Computed properties of ZrNbAl3Ga (R3m)

ZrNbAl3Ga was derived from ZrNbAl4 (F-43m) by replacing 25% of the Al by Ga in an ordered pattern.

How was it computed?
The geometry is from r2SCAN (our DFT code, 500 eV cutoff) under symmetry constraints. Values from the hybrid HSE06 (our DFT code) and PBEsol (our DFT code) follow a separate relaxation.

Computing times, on virtual CPUs of a shared AMD EPYC server
Method | k-points | One run
r2SCAN (our DFT code) | 8×8×8 | 37 s on 1 CPU
PBEsol (our DFT code) | 8×8×8 | 29 s on 1 CPU
r2SCAN (our DFT code, second run) | 8×8×8 | 32 s on 1 CPU
SCAN+rVV10 (VASP) | 8×8×8 | not given
HSE06 (our DFT code) | 7×7×7 | 35 s on 4 CPUs
PBEsol+DMFT (w2dynamics) | 8×8×8 | not given
One run is the wall time to compute the 6-atom cell from scratch, at fixed geometry with those k-points, plus any analysis of its bands, orbitals and charges, which differs between methods. DMFT's k-points and times are for primitive cells, which can have fewer atoms, and one run covers its bands and all the iterations of its loop.

HSE06 tends to make a metal's bands too wide and its moments too large, so a GGA is often nearer to measurement. The density of states is a broadened average over interpolated bands, and can be 20% or more from the value at the Fermi level itself.

Where are the atoms?
The crystal is trigonal (R3m). Its primitive cell in fractional coordinates:
a, b, c = 5.206, 5.163, 5.206 Å; α, β, γ = 59.72°, 60°, 59.72°
Ga 0.3744 0.8769 0.3744
Al 0.3746 0.376 0.8748
Al 0.3746 0.376 0.3746
Al 0.8748 0.376 0.3746
Zr 0.9996 0.0013 0.9996
Nb 0.7521 0.7438 0.7521

What is known of its stability?
At 0 K, r2SCAN finds no imaginary vibration at the zone centre. Its r2SCAN energy of mixing from ZrNbAl4 and ZrNbGa4 in the F-43m structure is −28 meV/atom.

What does the calculation predict?
Property | Method and value
Formation energy (eV/atom) | r2SCAN gives −0.482, HSE06 gives −0.479, PBEsol gives −0.426
Volume per atom (Å³) | r2SCAN gives 16.42, HSE06 gives 16.39, PBEsol gives 16.20
Bulk modulus (GPa) | HSE06 gives 136, PBEsol gives 135
Density of states within 0.4 eV of E_F (states/eV per atom) | r2SCAN gives 0.38, HSE06 gives 0.34, PBEsol gives 0.40
Shear modulus (GPa) | HSE06 gives 98, PBEsol gives 94
Debye temperature from elasticity (K) | HSE06 gives 538, PBEsol gives 527

It has no band gap in r2SCAN, and the states at the Fermi level are mainly Zr d and Nb d. It has none in HSE06 either. Dynamical mean-field theory (PBEsol+DMFT in w2dynamics; U = 3 eV and J = 0.48 eV on Nb d) describes the paramagnet at 600 K. Such results depend on U and J. The paramagnet is a Fermi liquid. It has a mass enhancement of 1.0 and no large unscreened d moment.